Relaxed structures: Sn4S6SeTe

In Sn4S6SeTe, every Sn atom was replaced by Ge or Pb. Each began in the structure of Sn4S6SeTe, and the atoms and the lattice relaxed within its symmetry.

Sn4S6SeTe (R3m), relaxed in r2SCAN (our DFT code):
{"group": "R3m", "cell": {"a": 7.66, "c": 18.032}, "sites": [["S", "9b", 0.0207, 0.5103, 0.1261], ["S", "9b", 0.1762, 0.3523, 0.9549], ["Se", "3a", 0, 0, 0.1188], ["Sn", "3a", 0, 0, 0.3736], ["Sn", "9b", 0.0026, 0.5013, 0.8742], ["Te", "3a", 0, 0, 0.642]]}

Sn4S6SeTe (R3m), relaxed in B1WC (VASP):
{"group": "R3m", "cell": {"a": 7.566, "c": 17.779}, "sites": [["S", "9b", 0.0189, 0.5094, 0.1258], ["S", "9b", 0.1751, 0.3503, 0.9551], ["Se", "3a", 0, 0, 0.118], ["Sn", "3a", 0, 0, 0.3734], ["Sn", "9b", 0.0022, 0.5011, 0.8742], ["Te", "3a", 0, 0, 0.6434]]}

Pb4S6SeTe (R3m), unstable to distortion according to a learned potential, relaxed in PBEsol (our DFT code):
{"group": "R3m", "cell": {"a": 7.543, "c": 20.864}, "sites": [["Pb", "3a", 0, 0, 0.6485], ["Pb", "9b", 0.0019, 0.5009, 0.1259], ["S", "9b", 0.0081, 0.504, 0.8936], ["S", "9b", 0.1711, 0.3423, 0.7133], ["Se", "3a", 0, 0, 0.8731], ["Te", "3a", 0, 0, 0.2801]]}

Pb4S6SeTe (R3m), held on the lattice of Sn4S6SeTe, relaxed in r2SCAN (our DFT code):
{"group": "R3m", "cell": {"a": 7.66, "c": 18.035}, "sites": [["Pb", "3a", 0, 0, 0.3608], ["Pb", "9b", 0.0031, 0.5016, 0.8714], ["S", "9b", 0.0112, 0.5056, 0.624], ["S", "9b", 0.1812, 0.3624, 0.4445], ["Se", "3a", 0, 0, 0.1124], ["Te", "3a", 0, 0, 0.7071]]}

Pb4S6SeTe (R3m), held on the lattice of Sn4S6SeTe, relaxed in PBEsol (our DFT code):
{"group": "R3m", "cell": {"a": 7.595, "c": 17.835}, "sites": [["Pb", "3a", 0, 0, 0.3624], ["Pb", "9b", 0.0034, 0.5017, 0.8716], ["S", "9b", 0.0162, 0.5081, 0.6246], ["S", "9b", 0.1808, 0.3616, 0.4453], ["Se", "3a", 0, 0, 0.1098], ["Te", "3a", 0, 0, 0.7034]]}
